Relaxed structures: SrCaF4

In SrCaF4, a fraction x of the Ca atoms was replaced by Mg. Every composition used one cell of 12 atoms with 2 of these sites, and the atoms and the lattice relaxed.

SrMgF4 (P4/mmm), relaxed in PBEsol:
{"group": "P4/mmm", "cell": {"a": 3.755, "c": 5.511}, "sites": [["F", "4i", 0, 0.5, 0.2782], ["Mg", "1d", 0.5, 0.5, 0.5], ["Sr", "1a", 0, 0, 0]]}
